Computed properties of YTi2N3 (I4/mmm)

This crystal was modelled from YZr2N3 (I4/mmm) by replacing Zr by Ti.

How was it computed?
Structure relaxed by r2SCAN in the program VASP. Also run on that structure: RPA@r2SCAN (VASP). Relaxed separately: PBEsol (VASP) and the machine-learned potential PET-OMAD-S.

Computing times, on virtual CPUs of a shared AMD EPYC server
Method | k-points | One run
r2SCAN (VASP) | 11×11×11 | not given
PBEsol (VASP) | 11×11×11 | not given
OFR2 (VASP) | 11×11×11 | not given
RPA@r2SCAN (VASP) | n/a | not given
PET-OMAD-S | n/a | under 1 s on 1 CPU
PBEsol+DMFT (w2dynamics) | 14×14×14 | 6.1 min on 8 CPUs
One run is the wall time to compute the 6-atom cell from scratch, at fixed geometry with those k-points, plus any analysis of its bands, orbitals and charges, which differs between methods. The RPA's time for a cell covers about twenty starts of its program, on the primitive cell and several k-meshes, which count as one run. DMFT's k-points and times are for primitive cells, which can have fewer atoms, and one run covers its bands and all the iterations of its loop.

The RPA's numerical error is about 5 meV per atom in a crystal with a clear gap and 15 in one without, or at times three times that, so it doesn't resolve smaller differences. The density of states is a broadened average over interpolated bands, and can be 20% or more from the value at the Fermi level itself.

Where are the atoms?
The crystal is tetragonal (I4/mmm). Its primitive cell in fractional coordinates:
a, b, c = 3.193, 3.193, 7.027 Å; α, β, γ = 103.13°, 76.87°, 90°
N 0.5 0.5 0
N 0.1764 0.8236 0.6471
N 0.8236 0.1764 0.3529
Y 0 0 0
Ti 0.3272 0.6728 0.3456
Ti 0.6728 0.3272 0.6544

What does the calculation predict?
Property | r2SCAN | PBEsol | RPA@r2SCAN | PET-OMAD-S
Formation energy (eV/atom) | −1.781 | −1.727 | −1.614 | −1.751
Volume per atom (Å³) | 11.31 | 11.02 | n/a | 11.00
Bulk modulus (GPa) | n/a | n/a | n/a | 211
Density of states at E_F (states/eV per atom) | 0.40 | 0.40 | n/a | n/a

It has no band gap in r2SCAN, and the states at the Fermi level are mainly Ti d. Dynamical mean-field theory (PBEsol+DMFT in w2dynamics; U = 4.6 eV and J = 0.57 eV on Ti d; a static U of 6 eV on N p) describes the paramagnet at 600 K. Such results depend on U and J, and some true Mott insulators stay metals. The paramagnet is a Fermi liquid. It has a mass enhancement of 1.2 and no large unscreened d moment.

What is known of its stability?
At 0 K, PET-OMAD-S finds no imaginary vibration in a supercell of 24 atoms.